Computed properties of Sn2HgSeTe2 (P-3m1)

Sn2HgSeTe2 was built from Sn2GeSeTe2 (P-3m1; itself made from Sn2GeTe3 by substitution) by replacing Ge by Hg.

We optimised the atoms and lattice with plane-wave PBE in VASP, keeping the symmetry. For comparison we relaxed it with the machine-learned potential PET-OMAD-S.

Computing times, on virtual CPUs of a shared server
Method | k-points | One run
PBE (VASP) | 10×10×4 | 4.4 min on 1 CPU
PET-OMAD-S | n/a | under 1 s on 1 CPU
One run is the wall time to compute the 6-atom cell from scratch, at fixed geometry with those k-points, plus any analysis of its bands, orbitals and charges, which differs between methods.

A machine-learned potential finds that this structure, once disturbed, distorts and gains at least 14 meV per atom. The density of states is a broadened average over interpolated bands, and can be 20% or more from the value at the Fermi level itself.

{"space_group": "P-3m1 (No. 164)", "abc_angstrom": [4.419, 4.419, 10.563], "angles": [90, 90, 120], "sites": [["Hg", "1b", 0, 0, 0.5], ["Se", "1a", 0, 0, 0], ["Sn", "2d", 0.6667, 0.3333, 0.1569], ["Te", "2d", 0.3333, 0.6667, 0.3308]]}

At 0 K, PET-OMAD-S finds no imaginary vibration in a supercell of 24 atoms.

Formation energy (eV/atom): PBE gives −0.228, PET-OMAD-S gives −0.266
Volume per atom (Å³): PBE gives 29.77, PET-OMAD-S gives 27.88
Bulk modulus (GPa): PET-OMAD-S gives 50
Density of states at E_F (states/eV per atom): PBE gives 0.37

It has no band gap in PBE.